W2RuFe3 (Ama2)

The starting structure is that of Fe2W (P6_3/mmc), with 1/4 of the Fe replaced by Ru in one ordered arrangement.

VASP relaxed the cell in PBEsol, with PBE PAW potentials (Fe, Ru_pv, W_sv), a 450 eV cutoff, Gaussian smearing of 0.1 eV. A copy was also relaxed with the machine-learned potential MACE-MPA-0.

Computing times, on virtual CPUs of a shared server
Method | k-points | One run
PBEsol (VASP) | 4×7×7 | 2.6 min on 12 CPUs
MACE-MPA-0 | n/a | under 1 s on 1 CPU
One run is the wall time to compute the 12-atom cell from scratch, at fixed geometry with those k-points, plus any analysis of its bands, orbitals and charges, which differs between methods.

The density of states is a broadened average over interpolated bands, and can be 20% or more from the value at the Fermi level itself. Bulk W2RuFe3 was computed with parallel spins. At its relaxed geometry under PBEsol, one antiparallel start ends about 30 meV per magnetic atom higher, and no other order was tried. The k-mesh alone can make changes of about 3% in the density of states, so its trend here is hardly resolved.

Property | Method and value
Formation energy (eV/atom) | PBEsol gives 0.008, MACE-MPA-0 gives 0.033
Spin moment per atom (μB) | PBEsol gives 0.37
Volume per atom (Å³) | PBEsol gives 12.49, MACE-MPA-0 gives 12.85
Bulk modulus (GPa) | MACE-MPA-0 gives 280
Density of states within 0.4 eV of E_F (states/eV per atom) | PBEsol gives 1.15

It has no band gap in PBEsol, and the states at the Fermi level are mainly Fe d.

At 0 K, MACE-MPA-0 finds no imaginary vibration in a supercell of 48 atoms.

The crystal is orthorhombic (Ama2). Its primitive cell in fractional coordinates:
a, b, c = 7.728, 4.72, 4.72 Å; α, β, γ = 119.48°, 90°, 90°
Fe 0 0.987 0.987
Fe 0.5 0.987 0.987
Fe 0.25 0.831 0.1686
Fe 0.75 0.1686 0.831
Fe 0.75 0.6552 0.8346
Fe 0.25 0.8346 0.6552
Ru 0.75 0.1728 0.3399
Ru 0.25 0.3399 0.1728
W 0.0673 0.3386 0.6734
W 0.5673 0.6734 0.3386
W 0.9327 0.6734 0.3386
W 0.4327 0.3386 0.6734